Computed properties of V3Zn (Pm-3n)

V3Zn was derived from V3Au (Pm-3n) by replacing Au by Zn.

Method
The geometry is from PBEsol (our DFT code, 420 eV cutoff) under symmetry constraints. Values from the hybrid HSE06 (our DFT code), the machine-learned potential MACE-MPA-0 and r2SCAN (our DFT code) follow a separate relaxation.

Computing times, on virtual CPUs of a shared AMD EPYC server
Method | k-points | One run
PBEsol (our DFT code) | 8×8×8 | 15 s on 1 CPU
r2SCAN (our DFT code) | 8×8×8 | 16 s on 1 CPU
HSE06 (our DFT code) | 7×7×7 | 23 s on 6 CPUs
MACE-MPA-0 | n/a | under 1 s on 1 CPU
One run is the wall time to compute the 8-atom cell from scratch, at fixed geometry with those k-points, plus any analysis of its bands, orbitals and charges, which differs between methods.

HSE06 tends to make a metal's bands too wide and its moments too large, so a GGA is often nearer to measurement. The density of states is a broadened average over interpolated bands, and can be 20% or more from the value at the Fermi level itself.

Properties
Property | PBEsol | HSE06 | MACE-MPA-0 | r2SCAN
Formation energy (eV/atom) | 0.021 | 0.072 | 0.016 | 0.013
Volume per atom (Å³) | 12.99 | 13.13 | 13.45 | 13.25
Bulk modulus (GPa) | 182 | n/a | n/a | 178
Density of states at E_F (states/eV per atom) | 1.85 | 1.08 | n/a | 1.76
Shear modulus (GPa) | 41 | n/a | n/a | 36
Debye temperature from elasticity (K) | 349 | n/a | n/a | 327
Highest phonon at Γ (cm⁻¹) | 270 | 264 | 170 | 269

It has no band gap in PBEsol, and the states at the Fermi level are mainly V d. It has none in HSE06 either.

Stability
At 0 K, PBEsol finds an imaginary vibration in a supercell of 216 atoms, which may only come from too few k-points, though vdW-DF3-opt2 in the program Quantum ESPRESSO finds no imaginary vibration at the zone centre. In PBEsol it is unstable against its elements.

Structure
data_V3Zn
_symmetry_space_group_name_H-M 'Pm-3n'
_symmetry_Int_Tables_number 223
_cell_length_a 4.702
_cell_length_b 4.702
_cell_length_c 4.702
_cell_angle_alpha 90
_cell_angle_beta 90
_cell_angle_gamma 90
loop_
_atom_site_label
_atom_site_fract_x
_atom_site_fract_y
_atom_site_fract_z
V1 0 0.5 0.25
Zn1 0 0 0